RbY2TlTe4 (P-6m2)

RbY2TlTe4 was built from RbY2TlSe4 (P-6m2) by replacing Se by Te.

We optimised the atoms and lattice with plane-wave r2SCAN in VASP, keeping the symmetry. We then ran the hybrid HSE06 (VASP) on the result.

Computing times, on virtual CPUs of a shared Intel Xeon server
Method | k-points | One run
r2SCAN (VASP) | 7×7×2 | 5 min on 1 CPU
SCAN+rVV10 (VASP) | 7×7×2 | 4.4 min on 4 CPUs
SCAN (VASP) | 7×7×2 | 20 min on 1 CPU
DD-r2SCANH (VASP) | 4×4×1 | 12 min on 2 CPUs
HSE06 (VASP) | 4×4×1 | 12 min on 2 CPUs
One run is the wall time to compute the 8-atom cell from scratch, at fixed geometry with those k-points, plus any analysis of its bands, orbitals and charges, which differs between methods. One run of DD-r2SCANH (VASP) leaves out the run for its permittivity. Semilocal runs correct the energies, forces and stresses of HSE06 (VASP) for a coarse k-mesh, and a single run's time leaves them out.

Spin-orbit coupling is left out of the properties listed below, though the crystal holds Te and Tl. For the thermal conductivity, force constants were fitted to randomly displaced supercells, with k-meshes of their own, for the phonons' Boltzmann equation with three-phonon, four-phonon and isotope scattering. The crystal is perfect, ordered and at its 0 K volume, and conduction and scattering by electrons are left out. With r2SCAN or PBEsol, half of about 90 measured crystals came within a fifth and nine in ten within a factor of 2, not counting the softest and most anharmonic, for which no value is given. Heat that tunnels between modes is added, by Wigner's formula. Where no program gave Born charges under r2SCAN, PBEsol's were used, which in eleven tests changed a value by up to 4%. A random alloy can conduct several times less than an ordered one, and tens of times less if its masses differ widely. A learned potential lacks long-range dipole forces, and is typically 10 to 25% from DFT. The HSE06 k-mesh is coarse, which can put its gap about 0.05 eV off.

The crystal is hexagonal, P-6m2 (No. 187), with a = 4.475 Å, c = 16.765 Å. Its sites are Te 2i (2/3, 1/3, 0.3592), 2g (0, 0, 0.1533); Rb 1e (2/3, 1/3, 0); Y 2h (1/3, 2/3, 0.2561); Tl 1b (0, 0, 1/2).

At 0 K, r2SCAN finds no imaginary vibration at the zone centre.

Method | Band gap (eV) | Formation energy (eV/atom) | Volume per atom (Å³) | Mean lattice thermal conductivity at 300 K (W/(m K))
r2SCAN | 1.49 | −1.469 | 36.34 | 1.12
HSE06 | 1.77 | n/a | n/a | n/a

In r2SCAN the gap is indirect; the valence edge is mainly Te p; the conduction edge is mainly Y d. PBEsol in the program VASP disagrees on the band gap, giving 0.91 eV.